Crystal record: MgAlIn2 (I-4m2)

This crystal was built from TiIn3 (I4/mmm) by replacing Ti by Mg, then replacing 33.3% of the In by Al in an ordered pattern.

Structure relaxed by r2SCAN in our DFT code. Relaxed separately: the hybrid HSE06 (our DFT code), PBEsol (our DFT code) and the machine-learned potential MACE-MPA-0.

Computing times, on virtual CPUs of a shared AMD EPYC server
Method | k-points | One run
r2SCAN (our DFT code) | 9×9×9 | 41 s on 1 CPU
r2SCAN (VASP) | 9×9×9 | not given
PBEsol (our DFT code) | 9×9×9 | 25 s on 1 CPU
TM (VASP) | 9×9×9 | not given
LAK (VASP) | 9×9×9 | not given
HSE06 (our DFT code) | 7×7×7 | 60 s on 2 CPUs
MACE-MPA-0 | n/a | under 1 s on 1 CPU
One run is the wall time to compute the 4-atom cell from scratch, at fixed geometry with those k-points, plus any analysis of its bands, orbitals and charges, which differs between methods.

The Fermi velocity is from interpolated bands, which at times puts it 10 to 20% too low. HSE06 tends to make a metal's bands too wide and its moments too large, so a GGA is often nearer to measurement. The density of states is a broadened average over interpolated bands, and can be 20% or more from the value at the Fermi level itself.

data_MgAlIn2
_symmetry_space_group_name_H-M 'I-4m2'
_symmetry_Int_Tables_number 119
_cell_length_a 4.368
_cell_length_b 4.368
_cell_length_c 9.225
_cell_angle_alpha 90
_cell_angle_beta 90
_cell_angle_gamma 90
loop_
_atom_site_label
_atom_site_fract_x
_atom_site_fract_y
_atom_site_fract_z
Mg1 0 0 0
In1 0 0 0.5
Al1 0 0.5 0.25
In2 0.5 0 0.25

At 0 K, r2SCAN finds no imaginary vibration at the zone centre. In r2SCAN it is unstable against its elements.

Property | Method and value
Formation energy (eV/atom) | r2SCAN gives 0.035, HSE06 gives 0.021, PBEsol gives 0.018, MACE-MPA-0 gives 0.041
Volume per atom (Å³) | r2SCAN gives 22.00, HSE06 gives 22.38, PBEsol gives 21.80, MACE-MPA-0 gives 22.89
Bulk modulus (GPa) | HSE06 gives 47, PBEsol gives 50, MACE-MPA-0 gives 44
Density of states at E_F (states/eV per atom) | r2SCAN gives 0.37, HSE06 gives 0.35, PBEsol gives 0.40
Shear modulus (GPa) | PBEsol gives 13, MACE-MPA-0 gives 9
Debye temperature from elasticity (K) | PBEsol gives 188, MACE-MPA-0 gives 161
Highest phonon at Γ (cm⁻¹) | r2SCAN gives 196, HSE06 gives 194, PBEsol gives 196, MACE-MPA-0 gives 175
Mean Fermi velocity (10⁵ m/s) | r2SCAN gives 13.2, HSE06 gives 13.7, PBEsol gives 12.5

It has no band gap in r2SCAN. It has none in HSE06 either.